Relaxed structures: ZnS

A uniaxial stress strained ZnS along [0001]. Positive strain is tensile. The atoms and the rest of the lattice relaxed, so that the only stress is the imposed one.

ZnS (R3m), +2% uniaxial strain along [0001], relaxed in PBEsol (VASP):
{"group": "R3m", "cell": {"a": 3.77, "c": 75.805}, "sites": [["S", "3a", 0, 0, 0.0311], ["S", "3a", 0, 0, 0.156], ["S", "3a", 0, 0, 0.3227], ["S", "3a", 0, 0, 0.4061], ["S", "3a", 0, 0, 0.531], ["S", "3a", 0, 0, 0.6144], ["S", "3a", 0, 0, 0.7811], ["S", "3a", 0, 0, 0.9061], ["Zn", "3a", 0, 0, 0.0002], ["Zn", "3a", 0, 0, 0.1252], ["Zn", "3a", 0, 0, 0.2918], ["Zn", "3a", 0, 0, 0.3752], ["Zn", "3a", 0, 0, 0.5001], ["Zn", "3a", 0, 0, 0.5835], ["Zn", "3a", 0, 0, 0.7502], ["Zn", "3a", 0, 0, 0.8752]]}

ZnS (R3m), +2% uniaxial strain along [0001], other dimensions held, relaxed in PBEsol (VASP):
{"group": "R3m", "cell": {"a": 3.788, "c": 75.805}, "sites": [["S", "3a", 0, 0, 0.0939], ["S", "3a", 0, 0, 0.2189], ["S", "3a", 0, 0, 0.3856], ["S", "3a", 0, 0, 0.4689], ["S", "3a", 0, 0, 0.5939], ["S", "3a", 0, 0, 0.6773], ["S", "3a", 0, 0, 0.8439], ["S", "3a", 0, 0, 0.9689], ["Zn", "3a", 0, 0, 0.1249], ["Zn", "3a", 0, 0, 0.2498], ["Zn", "3a", 0, 0, 0.4165], ["Zn", "3a", 0, 0, 0.4999], ["Zn", "3a", 0, 0, 0.6248], ["Zn", "3a", 0, 0, 0.7082], ["Zn", "3a", 0, 0, 0.8749], ["Zn", "3a", 0, 0, 0.9998]]}
